Crystal record: TaNb2VO10 (P4mm)

The starting structure is that of Ta2O5 (I4/mmm), with 1/2 of the Ta replaced by Nb and 1/4 of the Ta replaced by V in one ordered arrangement.

PBEsol: plane-wave DFT (VASP), gave the structure
SevenNet-l3i5: machine-learned potential, relaxed for itself
LAK: meta-GGA DFT (VASP), at the PBEsol geometry

Computing times, on virtual CPUs of a shared server
Method | k-points | One run
PBEsol (VASP) | 5×5×3 | 7.7 min on 1 CPU
LAK (VASP) | 5×5×3 | 5.4 min on 6 CPUs
SevenNet-l3i5 | n/a | 1 s on 1 CPU
One run is the wall time to compute the 14-atom cell from scratch, at fixed geometry with those k-points, plus any analysis of its bands, orbitals and charges, which differs between methods.

A machine-learned potential finds that this structure, once disturbed, distorts and gains at least 83 meV per atom.

The crystal is tetragonal (P4mm). Its primitive cell in extended XYZ format, in Å:
14
Lattice="5.1554 0 0 0 5.1554 0 0 0 9.3999" pbc="T T T"
O 0 0 0.128
O 3.907 1.249 2.293
O 1.249 3.907 2.293
O 1.289 1.289 7.088
O 1.249 1.249 2.293
O 2.578 2.578 4.638
O 1.289 3.866 7.088
O 3.866 1.289 7.088
O 3.907 3.907 2.293
O 3.866 3.866 7.088
V 0 0 1.877
Nb 0 0 7.645
Nb 2.578 2.578 6.53
Ta 2.578 2.578 2.758

Ta has 5 O at 1.88 to 1.94 Å; Nb has 5 O at 1.88 to 1.91 Å; V has 5 O at 1.75 to 1.81 Å.

Band gap (eV): PBEsol gives 0.19, LAK gives 0.62
Formation energy (eV/atom): PBEsol gives −2.533
Volume per atom (Å³): PBEsol gives 17.85, SevenNet-l3i5 gives 18.63

The PBEsol gap is so narrow that the bands may be crossed or inverted.

At 0 K, SevenNet-l3i5 finds it unstable, with imaginary vibration at the zone centre (down to 193i cm⁻¹).